Relaxed structures: WMo

One point defect at a time was put into WMo: W vacancy; Mo vacancy; H interstitial. The perfect cell has 32 atoms. Its lattice was held, and the atoms relaxed.

A neutral W vacancy in WMo (Cmmm), 32-atom cell, relaxed in PBE:
{"group": "Immm", "cell": {"a": 8.964, "b": 8.979, "c": 12.692}, "sites": [["Mo", "8k", 0.25, 0.25, 0.25], ["Mo", "8m", 0.2479, 0, 0.1242], ["Mo", "8m", 0.2491, 0, 0.3754], ["Mo", "8n", 0.2481, 0.2475, 0], ["W", "2b", 0, 0.5, 0.5], ["W", "2c", 0, 0, 0.5], ["W", "2d", 0, 0.5, 0], ["W", "4i", 0, 0, 0.248], ["W", "4j", 0, 0.5, 0.25], ["W", "8l", 0, 0.2484, 0.124], ["W", "8l", 0, 0.2498, 0.3752]]}

A neutral Mo vacancy in WMo (Cmmm), 32-atom cell, relaxed in PBE:
{"group": "Immm", "cell": {"a": 8.964, "b": 8.979, "c": 12.692}, "sites": [["Mo", "2a", 0, 0, 0], ["Mo", "2b", 0, 0.5, 0.5], ["Mo", "2d", 0, 0.5, 0], ["Mo", "4i", 0, 0, 0.2523], ["Mo", "4j", 0, 0.5, 0.2499], ["Mo", "8l", 0, 0.248, 0.3757], ["Mo", "8l", 0, 0.2488, 0.1245], ["W", "8k", 0.25, 0.25, 0.25], ["W", "8m", 0.2487, 0, 0.3759], ["W", "8m", 0.2497, 0, 0.1248], ["W", "8n", 0.2475, 0.248, 0.5]]}

A neutral H interstitial in WMo (Cmmm), 32-atom cell, relaxed in PBE:
33
Lattice="8.9645 0 0 4.4822 6.3461 4.4897 4.4822 -6.3461 4.4897" pbc="T T T"
H 1.703 1.587 1.695
W 4.49 -1.595 2.245
W 8.961 -1.59 2.245
Mo 6.713 -0.006 2.246
W 4.491 1.587 2.246
Mo 11.227 -0.062 2.269
W 8.903 1.587 2.261
Mo 6.739 -4.76 4.423
Mo 11.201 -4.76 4.486
W 4.476 -3.167 4.484
W 8.965 -3.171 4.489
Mo 6.724 -1.584 4.487
Mo 11.207 -1.595 4.496
W 4.485 0 4.493
W 8.963 -0.002 4.491
Mo 6.718 1.587 4.49
Mo 11.205 1.587 4.501
W 4.485 3.173 4.493
W 8.963 3.175 4.491
Mo 6.724 4.757 4.487
Mo 11.207 4.768 4.496
W 8.965 6.344 4.489
Mo 11.195 -3.167 6.735
W 8.973 -1.578 6.735
W 13.443 -1.583 6.734
Mo 6.725 0.005 6.737
Mo 11.206 -0.004 6.724
W 8.959 1.587 6.73
W 13.449 1.587 6.729
Mo 6.725 3.168 6.737
Mo 11.206 3.177 6.724
Mo 15.709 -3.111 6.758
W 8.959 -0.006 8.974
